Relaxed structures: Zr3Sc3Ru2Pt4

In Zr3Sc3Ru2Pt4, every Pt atom was replaced by Rh, Pd or Au. Each began in the structure of Zr3Sc3Ru2Pt4, and the atoms and the lattice relaxed within its symmetry.

Zr3Sc3Ru2Pt4 (I4/mmm), relaxed in PBEsol (our DFT code):
{"group": "I4/mmm", "cell": {"a": 4.57, "c": 19.891}, "sites": [["Pt", "8g", 0, 0.5, 0.0858], ["Ru", "4d", 0, 0.5, 0.25], ["Sc", "2b", 0, 0, 0.5], ["Sc", "4e", 0, 0, 0.1694], ["Zr", "2a", 0, 0, 0], ["Zr", "4e", 0, 0, 0.3291]]}

Zr3Sc3Ru2Pt4 (I4/mmm), relaxed in AM05 (VASP):
{"group": "I4/mmm", "cell": {"a": 4.567, "c": 19.876}, "sites": [["Pt", "8g", 0, 0.5, 0.0858], ["Ru", "4d", 0, 0.5, 0.25], ["Sc", "2b", 0, 0, 0.5], ["Sc", "4e", 0, 0, 0.1694], ["Zr", "2a", 0, 0, 0], ["Zr", "4e", 0, 0, 0.3292]]}

Zr3Sc3Ru2Pt4 (I4/mmm), relaxed in TM (VASP):
{"group": "I4/mmm", "cell": {"a": 4.596, "c": 19.947}, "sites": [["Pt", "8g", 0, 0.5, 0.0856], ["Ru", "4d", 0, 0.5, 0.25], ["Sc", "2b", 0, 0, 0.5], ["Sc", "4e", 0, 0, 0.1692], ["Zr", "2a", 0, 0, 0], ["Zr", "4e", 0, 0, 0.3294]]}

Zr3Sc3Ru2Pt4 (I4/mmm), relaxed in HISS (our DFT code):
{"group": "I4/mmm", "cell": {"a": 4.609, "c": 19.954}, "sites": [["Pt", "8g", 0, 0.5, 0.0864], ["Ru", "4d", 0, 0.5, 0.25], ["Sc", "2b", 0, 0, 0.5], ["Sc", "4e", 0, 0, 0.1695], ["Zr", "2a", 0, 0, 0], ["Zr", "4e", 0, 0, 0.3286]]}

Zr3Sc3Ru2Pt4 (I4/mmm), relaxed in LDA (SIESTA):
{"group": "I4/mmm", "cell": {"a": 4.537, "c": 19.728}, "sites": [["Pt", "8g", 0, 0.5, 0.0857], ["Ru", "4d", 0, 0.5, 0.25], ["Sc", "2b", 0, 0, 0.5], ["Sc", "4e", 0, 0, 0.1693], ["Zr", "2a", 0, 0, 0], ["Zr", "4e", 0, 0, 0.3292]]}

Zr3Sc3Ru2Rh4 (I4/mmm), relaxed in r2SCAN (our DFT code):
{"group": "I4/mmm", "cell": {"a": 4.608, "c": 19.252}, "sites": [["Rh", "8g", 0, 0.5, 0.0822], ["Ru", "4d", 0, 0.5, 0.25], ["Sc", "2b", 0, 0, 0.5], ["Sc", "4e", 0, 0, 0.1674], ["Zr", "2a", 0, 0, 0], ["Zr", "4e", 0, 0, 0.3318]]}

Zr3Sc3Ru2Rh4 (I4/mmm), relaxed in TM (VASP):
{"group": "I4/mmm", "cell": {"a": 4.595, "c": 19.238}, "sites": [["Rh", "8g", 0, 0.5, 0.0824], ["Ru", "4d", 0, 0.5, 0.25], ["Sc", "2b", 0, 0, 0.5], ["Sc", "4e", 0, 0, 0.1672], ["Zr", "2a", 0, 0, 0], ["Zr", "4e", 0, 0, 0.3317]]}

Zr3Sc3Ru2Rh4 (I4/mmm), relaxed in HSE06 (our DFT code):
{"group": "I4/mmm", "cell": {"a": 4.598, "c": 19.212}, "sites": [["Rh", "8g", 0, 0.5, 0.0821], ["Ru", "4d", 0, 0.5, 0.25], ["Sc", "2b", 0, 0, 0.5], ["Sc", "4e", 0, 0, 0.1676], ["Zr", "2a", 0, 0, 0], ["Zr", "4e", 0, 0, 0.3315]]}

Zr3Sc3Ru2Rh4 (I4/mmm), relaxed in HISS (our DFT code):
{"group": "I4/mmm", "cell": {"a": 4.596, "c": 19.17}, "sites": [["Rh", "8g", 0, 0.5, 0.082], ["Ru", "4d", 0, 0.5, 0.25], ["Sc", "2b", 0, 0, 0.5], ["Sc", "4e", 0, 0, 0.1677], ["Zr", "2a", 0, 0, 0], ["Zr", "4e", 0, 0, 0.3315]]}

Zr3Sc3Ru2Pd4 (I4/mmm), relaxed in TM (VASP):
{"group": "I4/mmm", "cell": {"a": 4.593, "c": 20.021}, "sites": [["Pd", "8g", 0, 0.5, 0.0852], ["Ru", "4d", 0, 0.5, 0.25], ["Sc", "2b", 0, 0, 0.5], ["Sc", "4e", 0, 0, 0.1693], ["Zr", "2a", 0, 0, 0], ["Zr", "4e", 0, 0, 0.3284]]}

Zr3Sc3Ru2Pd4 (I4/mmm), relaxed in HSE06 (our DFT code):
{"group": "I4/mmm", "cell": {"a": 4.603, "c": 20.121}, "sites": [["Pd", "8g", 0, 0.5, 0.0855], ["Ru", "4d", 0, 0.5, 0.25], ["Sc", "2b", 0, 0, 0.5], ["Sc", "4e", 0, 0, 0.1694], ["Zr", "2a", 0, 0, 0], ["Zr", "4e", 0, 0, 0.3275]]}

Zr3Sc3Ru2Pd4 (I4/mmm), relaxed in HISS (our DFT code):
{"group": "I4/mmm", "cell": {"a": 4.603, "c": 20.124}, "sites": [["Pd", "8g", 0, 0.5, 0.0862], ["Ru", "4d", 0, 0.5, 0.25], ["Sc", "2b", 0, 0, 0.5], ["Sc", "4e", 0, 0, 0.1696], ["Zr", "2a", 0, 0, 0], ["Zr", "4e", 0, 0, 0.3273]]}

Zr3Sc3Ru2Au4 (I4/mmm), relaxed in AM05 (VASP):
{"group": "I4/mmm", "cell": {"a": 4.612, "c": 20.525}, "sites": [["Au", "8g", 0, 0.5, 0.0884], ["Ru", "4d", 0, 0.5, 0.25], ["Sc", "2b", 0, 0, 0.5], ["Sc", "4e", 0, 0, 0.1729], ["Zr", "2a", 0, 0, 0], ["Zr", "4e", 0, 0, 0.3257]]}

Zr3Sc3Ru2Au4 (I4/mmm), relaxed in r2SCAN (our DFT code):
{"group": "I4/mmm", "cell": {"a": 4.655, "c": 20.709}, "sites": [["Au", "8g", 0, 0.5, 0.0888], ["Ru", "4d", 0, 0.5, 0.25], ["Sc", "2b", 0, 0, 0.5], ["Sc", "4e", 0, 0, 0.1728], ["Zr", "2a", 0, 0, 0], ["Zr", "4e", 0, 0, 0.3258]]}

Zr3Sc3Ru2Au4 (I4/mmm), relaxed in TM (VASP):
{"group": "I4/mmm", "cell": {"a": 4.639, "c": 20.607}, "sites": [["Au", "8g", 0, 0.5, 0.0885], ["Ru", "4d", 0, 0.5, 0.25], ["Sc", "2b", 0, 0, 0.5], ["Sc", "4e", 0, 0, 0.1726], ["Zr", "2a", 0, 0, 0], ["Zr", "4e", 0, 0, 0.3261]]}

Zr3Sc3Ru2Au4 (I4/mmm), relaxed in HSE06 (our DFT code):
{"group": "I4/mmm", "cell": {"a": 4.661, "c": 20.668}, "sites": [["Au", "8g", 0, 0.5, 0.0896], ["Ru", "4d", 0, 0.5, 0.25], ["Sc", "2b", 0, 0, 0.5], ["Sc", "4e", 0, 0, 0.1729], ["Zr", "2a", 0, 0, 0], ["Zr", "4e", 0, 0, 0.3256]]}

Zr3Sc3Ru2Au4 (I4/mmm), relaxed in HISS (our DFT code):
{"group": "I4/mmm", "cell": {"a": 4.664, "c": 20.622}, "sites": [["Au", "8g", 0, 0.5, 0.0908], ["Ru", "4d", 0, 0.5, 0.25], ["Sc", "2b", 0, 0, 0.5], ["Sc", "4e", 0, 0, 0.173], ["Zr", "2a", 0, 0, 0], ["Zr", "4e", 0, 0, 0.3257]]}

Zr3Sc3Ru2Au4 (I4/mmm), relaxed in LDA (SIESTA):
{"group": "I4/mmm", "cell": {"a": 4.578, "c": 20.27}, "sites": [["Au", "8g", 0, 0.5, 0.0874], ["Ru", "4d", 0, 0.5, 0.25], ["Sc", "2b", 0, 0, 0.5], ["Sc", "4e", 0, 0, 0.1727], ["Zr", "2a", 0, 0, 0], ["Zr", "4e", 0, 0, 0.3261]]}
